Relaxed structures: Al2TeSe

One point defect at a time was put into Al2TeSe: Al interstitial; Li interstitial. The perfect cell has 28 atoms. Its lattice was held, and the atoms relaxed.

A neutral Al interstitial in Al2TeSe (R3m), 28-atom cell, relaxed in PBE+D3(BJ) (GPAW):
{"group": "R3", "cell": {"a": 10.321, "c": 24.928}, "sites": [["Al", "3a", 0, 0, 0.456], ["Al", "3a", 0, 0, 0.7504], ["Al", "3a", 0, 0, 0.8536], ["Al", "9b", 0.0547, 0.8107, 0.5225], ["Al", "9b", 0.0581, 0.5998, 0.0869], ["Al", "9b", 0.1462, 0.4271, 0.754], ["Al", "9b", 0.1486, 0.4261, 0.856], ["Se", "3a", 0, 0, 0.2332], ["Se", "9b", 0.0465, 0.8127, 0.9015], ["Se", "9b", 0.1414, 0.4219, 0.2308], ["Te", "3a", 0, 0, 0.032], ["Te", "9b", 0.0615, 0.8228, 0.6906], ["Te", "9b", 0.1512, 0.4305, 0.0371]]}

A neutral Li interstitial in Al2TeSe (R3m), 28-atom cell, spin-polarized, relaxed in PBE+D3(BJ) (GPAW):
{"group": "R3", "cell": {"a": 10.321, "c": 24.928}, "sites": [["Al", "3a", 0, 0, 0.4714], ["Al", "3a", 0, 0, 0.5728], ["Al", "9b", 0.0445, 0.8064, 0.2336], ["Al", "9b", 0.0457, 0.8142, 0.1321], ["Al", "9b", 0.1408, 0.4346, 0.4679], ["Al", "9b", 0.1474, 0.4307, 0.5698], ["Li", "3a", 0, 0, 0.3433], ["Se", "3a", 0, 0, 0.9483], ["Se", "9b", 0.0461, 0.8059, 0.614], ["Se", "9b", 0.1436, 0.4323, 0.9453], ["Te", "3a", 0, 0, 0.7443], ["Te", "9b", 0.0499, 0.8108, 0.4153], ["Te", "9b", 0.1412, 0.4271, 0.7428]]}
